Sn4Ge3Si3 (R3m)

The starting structure is that of Ge (Fd-3m), with 2/5 of the Ge replaced by Sn and 3/10 of the Ge replaced by Si in one ordered arrangement.

Structure relaxed by PBEsol in the program VASP. Relaxed separately: the machine-learned potential SevenNet-0.

Computing times, on virtual CPUs of a shared server
Method | k-points | One run
PBEsol (VASP) | 8×8×8 | 3.8 min on 4 CPUs
revTPSS (VASP) | 8×8×8 | 11 min on 2 CPUs
SevenNet-0 | n/a | under 1 s on 1 CPU
One run is the wall time to compute the 10-atom cell from scratch, at fixed geometry with those k-points, plus any analysis of its bands, orbitals and charges, which differs between methods.

The density of states is a broadened average over interpolated bands, and can be 20% or more from the value at the Fermi level itself. The k-mesh alone can make changes of about 3% in the density of states, so its trend here is hardly resolved.

The crystal is trigonal, R3m (No. 160, hexagonal axes), with a = 4.188 Å, c = 52.057 Å. Its sites are Si 3a (0, 0, 0.6479), 3a (0, 0, 0.6027), 3a (0, 0, 0.3960); Ge 3a (0, 0, 0.9943), 3a (0, 0, 0.2563), 3a (0, 0, 0.8535); Sn 3a (0, 0, 0.2053), 3a (0, 0, 0.8032), 3a (0, 0, 0.4454), 3a (0, 0, 0.0454).

Formation energy (eV/atom): PBEsol gives 0.125, SevenNet-0 gives 0.107
Volume per atom (Å³): PBEsol gives 26.36, SevenNet-0 gives 27.24
Density of states at E_F (states/eV per atom): PBEsol gives 0.12
Highest phonon at Γ (cm⁻¹): SevenNet-0 gives 377

It has no band gap in PBEsol.

At 0 K, local-orbital PBE in the program CP2K finds no imaginary vibration at the zone centre, though SevenNet-0 finds a vibration that is very soft or unstable. In PBEsol it is unstable against its elements.